Relaxed structures: SnSi4Ge5

A uniaxial stress strained SnSi4Ge5 along [001]. Positive strain is tensile. Indices refer to the conventional cell of the ordered crystal (Cm). On the cubic axes of the simpler crystal in which Si and Sn aren't told apart, [001] is of the type <111>. The atoms and the rest of the lattice relaxed, so that the only stress is the imposed one.

SnSi4Ge5 (Cm), -1% uniaxial strain along [001], relaxed in r2SCAN (VASP):
{"group": "Cm", "cell": {"a": 13.229, "b": 4.004, "c": 9.693, "beta": 119.12}, "sites": [["Ge", "2a", 0.0138, 0, 0.7732], ["Ge", "2a", 0.103, 0.5, 0.1545], ["Ge", "2a", 0.1849, 0, 0.546], ["Ge", "2a", 0.3029, 0.5, 0.9456], ["Ge", "2a", 0.3957, 0, 0.3288], ["Si", "2a", 0.0043, 0, 0.0114], ["Si", "2a", 0.0955, 0.5, 0.3968], ["Si", "2a", 0.2037, 0, 0.8038], ["Si", "2a", 0.297, 0.5, 0.1894], ["Sn", "2a", 0.3991, 0, 0.6004]]}

SnSi4Ge5 (Cm), -1% uniaxial strain along [001], relaxed in PBEsol (VASP):
{"group": "Cm", "cell": {"a": 13.21, "b": 4.002, "c": 9.673, "beta": 119.13}, "sites": [["Ge", "2a", 0.1044, 0.5, 0.6716], ["Ge", "2a", 0.1971, 0, 0.0547], ["Ge", "2a", 0.3153, 0.5, 0.4542], ["Ge", "2a", 0.397, 0, 0.8455], ["Ge", "2a", 0.4861, 0.5, 0.2265], ["Si", "2a", 0.2031, 0, 0.8109], ["Si", "2a", 0.2961, 0.5, 0.196], ["Si", "2a", 0.4043, 0, 0.603], ["Si", "2a", 0.4956, 0.5, 0.9879], ["Sn", "2a", 0.1009, 0.5, 0.3997]]}

SnSi4Ge5 (Cm), -2% uniaxial strain along [001], relaxed in r2SCAN (VASP):
{"group": "Cm", "cell": {"a": 13.215, "b": 4.01, "c": 9.595, "beta": 118.84}, "sites": [["Ge", "2a", 0.014, 0, 0.7727], ["Ge", "2a", 0.103, 0.5, 0.154], ["Ge", "2a", 0.1847, 0, 0.5453], ["Ge", "2a", 0.303, 0.5, 0.9451], ["Ge", "2a", 0.3956, 0, 0.3282], ["Si", "2a", 0.0043, 0, 0.012], ["Si", "2a", 0.0953, 0.5, 0.3972], ["Si", "2a", 0.2039, 0, 0.8044], ["Si", "2a", 0.2971, 0.5, 0.1899], ["Sn", "2a", 0.399, 0, 0.6011]]}

SnSi4Ge5 (Cm), -2% uniaxial strain along [001], relaxed in PBEsol (VASP):
{"group": "Cm", "cell": {"a": 13.198, "b": 4.01, "c": 9.575, "beta": 118.84}, "sites": [["Ge", "2a", 0.014, 0, 0.7728], ["Ge", "2a", 0.103, 0.5, 0.154], ["Ge", "2a", 0.1845, 0, 0.545], ["Ge", "2a", 0.3031, 0.5, 0.9448], ["Ge", "2a", 0.3955, 0, 0.3278], ["Si", "2a", 0.0044, 0, 0.0127], ["Si", "2a", 0.0954, 0.5, 0.3974], ["Si", "2a", 0.2042, 0, 0.8047], ["Si", "2a", 0.2969, 0.5, 0.1897], ["Sn", "2a", 0.399, 0, 0.6011]]}

SnSi4Ge5 (Cm), -3% uniaxial strain along [001], relaxed in r2SCAN (VASP):
{"group": "Cm", "cell": {"a": 13.203, "b": 4.018, "c": 9.497, "beta": 118.56}, "sites": [["Ge", "2a", 0.0142, 0, 0.7722], ["Ge", "2a", 0.103, 0.5, 0.1535], ["Ge", "2a", 0.1845, 0, 0.5444], ["Ge", "2a", 0.3031, 0.5, 0.9445], ["Ge", "2a", 0.3955, 0, 0.3277], ["Si", "2a", 0.0044, 0, 0.0127], ["Si", "2a", 0.0951, 0.5, 0.3976], ["Si", "2a", 0.2042, 0, 0.805], ["Si", "2a", 0.2971, 0.5, 0.1905], ["Sn", "2a", 0.399, 0, 0.602]]}

SnSi4Ge5 (Cm), -3% uniaxial strain along [001], relaxed in PBEsol (VASP):
{"group": "Cm", "cell": {"a": 13.187, "b": 4.018, "c": 9.477, "beta": 118.56}, "sites": [["Ge", "2a", 0.1047, 0.5, 0.6729], ["Ge", "2a", 0.1967, 0, 0.0558], ["Ge", "2a", 0.3157, 0.5, 0.4558], ["Ge", "2a", 0.397, 0, 0.8466], ["Ge", "2a", 0.4858, 0.5, 0.2278], ["Si", "2a", 0.2031, 0, 0.8097], ["Si", "2a", 0.2955, 0.5, 0.1946], ["Si", "2a", 0.4049, 0, 0.6022], ["Si", "2a", 0.4955, 0.5, 0.9867], ["Sn", "2a", 0.1011, 0.5, 0.398]]}

SnSi4Ge5 (Cm), -3% uniaxial strain along [001], other dimensions held, relaxed in r2SCAN (VASP):
{"group": "Cm", "cell": {"a": 13.146, "b": 3.997, "c": 9.497, "beta": 118.67}, "sites": [["Ge", "2a", 0.0141, 0, 0.7726], ["Ge", "2a", 0.103, 0.5, 0.1538], ["Ge", "2a", 0.1845, 0, 0.5447], ["Ge", "2a", 0.3031, 0.5, 0.9446], ["Ge", "2a", 0.3955, 0, 0.3277], ["Si", "2a", 0.0044, 0, 0.0127], ["Si", "2a", 0.0952, 0.5, 0.3975], ["Si", "2a", 0.2042, 0, 0.8048], ["Si", "2a", 0.297, 0.5, 0.1901], ["Sn", "2a", 0.3989, 0, 0.6015]]}

SnSi4Ge5 (Cm), -3% uniaxial strain along [001], other dimensions held, relaxed in PBEsol (VASP):
{"group": "Cm", "cell": {"a": 13.13, "b": 3.996, "c": 9.477, "beta": 118.68}, "sites": [["Ge", "2a", 0.0142, 0, 0.7727], ["Ge", "2a", 0.1031, 0.5, 0.1537], ["Ge", "2a", 0.1842, 0, 0.5445], ["Ge", "2a", 0.3032, 0.5, 0.9443], ["Ge", "2a", 0.3953, 0, 0.3272], ["Si", "2a", 0.0045, 0, 0.0133], ["Si", "2a", 0.0952, 0.5, 0.3977], ["Si", "2a", 0.2045, 0, 0.8052], ["Si", "2a", 0.2969, 0.5, 0.1899], ["Sn", "2a", 0.3988, 0, 0.6015]]}
